Relaxed structures: Sr2Au3AlGe4

In Sr2Au3AlGe4, every Ge atom was replaced by Si, Ga or Pb. Each began in the structure of Sr2Au3AlGe4, and the atoms and the lattice relaxed within its symmetry.

Sr2Au3AlGe4 (P-4m2), unstable to distortion according to a learned potential, relaxed in vdW-DF3-opt1 (Quantum ESPRESSO):
{"group": "P-4m2", "cell": {"a": 4.333, "c": 11.188}, "sites": [["Al", "1b", 0.5, 0.5, 0], ["Au", "1a", 0, 0, 0], ["Au", "2g", 0, 0.5, 0.6371], ["Ge", "1c", 0.5, 0.5, 0.5], ["Ge", "1d", 0, 0, 0.5], ["Ge", "2g", 0, 0.5, 0.8635], ["Sr", "2g", 0, 0.5, 0.2517]]}

Sr2Au3AlSi4 (P-4m2), relaxed in PBEsol (VASP):
{"group": "P-4m2", "cell": {"a": 4.259, "c": 10.691}, "sites": [["Al", "1b", 0.5, 0.5, 0], ["Au", "1a", 0, 0, 0], ["Au", "2g", 0, 0.5, 0.6289], ["Si", "1c", 0.5, 0.5, 0.5], ["Si", "1d", 0, 0, 0.5], ["Si", "2g", 0, 0.5, 0.8613], ["Sr", "2g", 0, 0.5, 0.2536]]}

Sr2Au3AlGa4 (P-4m2), relaxed in PBEsol (VASP):
{"group": "P-4m2", "cell": {"a": 4.364, "c": 10.879}, "sites": [["Al", "1b", 0.5, 0.5, 0], ["Au", "1a", 0, 0, 0], ["Au", "2g", 0, 0.5, 0.6306], ["Ga", "1c", 0.5, 0.5, 0.5], ["Ga", "1d", 0, 0, 0.5], ["Ga", "2g", 0, 0.5, 0.8646], ["Sr", "2g", 0, 0.5, 0.2511]]}

Sr2Au3AlPb4 (P-4m2), unstable to distortion according to a learned potential, relaxed in PBEsol (VASP):
{"group": "P-4m2", "cell": {"a": 4.674, "c": 12.177}, "sites": [["Al", "1b", 0.5, 0.5, 0], ["Au", "1a", 0, 0, 0], ["Au", "2g", 0, 0.5, 0.6432], ["Pb", "1c", 0.5, 0.5, 0.5], ["Pb", "1d", 0, 0, 0.5], ["Pb", "2g", 0, 0.5, 0.8667], ["Sr", "2g", 0, 0.5, 0.2462]]}

Sr2Au3AlPb4 (P-4m2), unstable to distortion according to a learned potential, relaxed in vdW-DF3-opt1 (Quantum ESPRESSO):
{"group": "P-4m2", "cell": {"a": 4.622, "c": 12.518}, "sites": [["Al", "1b", 0.5, 0.5, 0], ["Au", "1a", 0, 0, 0], ["Au", "2g", 0, 0.5, 0.6472], ["Pb", "1c", 0.5, 0.5, 0.5], ["Pb", "1d", 0, 0, 0.5], ["Pb", "2g", 0, 0.5, 0.8658], ["Sr", "2g", 0, 0.5, 0.2508]]}

Sr2Au3AlPb4 (P-4m2), held on the lattice of Sr2Au3AlGe4, relaxed in r2SCAN (VASP):
{"group": "P-4m2", "cell": {"a": 4.364, "c": 11.139}, "sites": [["Al", "1b", 0.5, 0.5, 0], ["Au", "1a", 0, 0, 0], ["Au", "2g", 0, 0.5, 0.6422], ["Pb", "1c", 0.5, 0.5, 0.5], ["Pb", "1d", 0, 0, 0.5], ["Pb", "2g", 0, 0.5, 0.8666], ["Sr", "2g", 0, 0.5, 0.2469]]}

Sr2Au3AlPb4 (P-4m2), held on the lattice of Sr2Au3AlGe4, relaxed in PBEsol (VASP):
{"group": "P-4m2", "cell": {"a": 4.328, "c": 11.097}, "sites": [["Al", "1b", 0.5, 0.5, 0], ["Au", "1a", 0, 0, 0], ["Au", "2g", 0, 0.5, 0.6424], ["Pb", "1c", 0.5, 0.5, 0.5], ["Pb", "1d", 0, 0, 0.5], ["Pb", "2g", 0, 0.5, 0.866], ["Sr", "2g", 0, 0.5, 0.2467]]}
